Relaxed structures: AlTaO4

In AlTaO4, every Al atom was replaced by Sc, V or Y. Each began in the structure of AlTaO4, and the atoms and the lattice relaxed within its symmetry.

ScTaO4 (P-4m2), held on the lattice of AlTaO4, relaxed in PBEsol (GPAW):
{"group": "P-4m2", "cell": {"a": 3.388, "c": 5.109}, "sites": [["O", "2g", 0, 0.5, 0.2837], ["O", "2g", 0, 0.5, 0.8086], ["Sc", "1c", 0.5, 0.5, 0.5], ["Ta", "1a", 0, 0, 0]]}
